Crystal record: FeCo2Pt5Ni2 (P4/mmm)

The starting structure is that of CoPt (P4/mmm), with 2/5 of the Co replaced by Ni and 1/5 of the Co replaced by Fe in one ordered arrangement.

Method
PBEsol: plane-wave DFT, gave the structure
HSE06: hybrid DFT, at the PBEsol geometry
SevenNet-l3i5: machine-learned potential, relaxed for itself
r2SCAN: meta-GGA DFT, relaxed for itself

Computing times, on virtual CPUs of a shared AMD EPYC server
Method | k-points | One run
PBEsol | 13×13×2 | 1.9 min on 1 CPU
r2SCAN | 13×13×2 | 1.7 min on 1 CPU
HSE06 | 12×12×2 | 42 s on 16 CPUs
SevenNet-l3i5 | n/a | under 1 s on 1 CPU
PBEsol+DMFT (w2dynamics) | 14×14×2 | not given
One run is the wall time to compute the 10-atom cell from scratch, at fixed geometry with those k-points, plus any analysis of its bands, orbitals and charges, which differs between methods. DMFT's k-points and times are for primitive cells, which can have fewer atoms, and one run covers its bands and all the iterations of its loop.

HSE06 tends to make a metal's bands too wide and its moments too large, so a GGA is often nearer to measurement. The density of states is a broadened average over interpolated bands, and can be 20% or more from the value at the Fermi level itself. Bulk FeCo2Pt5Ni2 was computed with parallel spins. At its relaxed geometry under PBEsol, the lower of two antiparallel starts ends within 15 meV per magnetic atom, so the true order is left open.

Structure
The crystal is tetragonal, P4/mmm (No. 123), with a = 2.672 Å, c = 18.218 Å. Its sites are Fe 1b (0, 0, 1/2); Co 2g (0, 0, 0.2968); Ni 2g (0, 0, 0.0983); Pt 2h (1/2, 1/2, 0.1986), 1c (1/2, 1/2, 0), 2h (1/2, 1/2, 0.3978).

Properties
Property | PBEsol | HSE06 | SevenNet-l3i5 | r2SCAN
Formation energy (eV/atom) | −0.107 | n/a | −0.041 | −0.181
Spin moment per atom (μB) | 0.97 | 1.15 | n/a | 1.09
Volume per atom (Å³) | 13.01 | n/a | 13.19 | 13.37
Bulk modulus (GPa) | 249 | n/a | 254 | 230
Density of states at E_F (states/eV per atom) | 1.17 | 0.41 | n/a | 0.83
Shear modulus (GPa) | 115 | n/a | 101 | 101

It has no band gap in PBEsol, and the states at the Fermi level are mainly Ni d, Co d and Pt d. It has none in HSE06 either. The force field EAM disagrees on the shear modulus, giving 60 GPa. Dynamical mean-field theory (PBEsol+DMFT in w2dynamics; U = 7.3 eV and J = 0.88 eV on Co d; U = 6.6 eV and J = 0.82 eV on Fe d; U = 8.5 eV and J = 0.93 eV on Ni d) describes the paramagnet at 600 K. Such results depend on U and J. The paramagnet is a metal whose carriers scatter off the localised d electrons of Fe, so no mass enhancement is given. It has unscreened d moments of up to 2.6 μB.

Stability
At 0 K, PBEsol finds no imaginary vibration at the zone centre.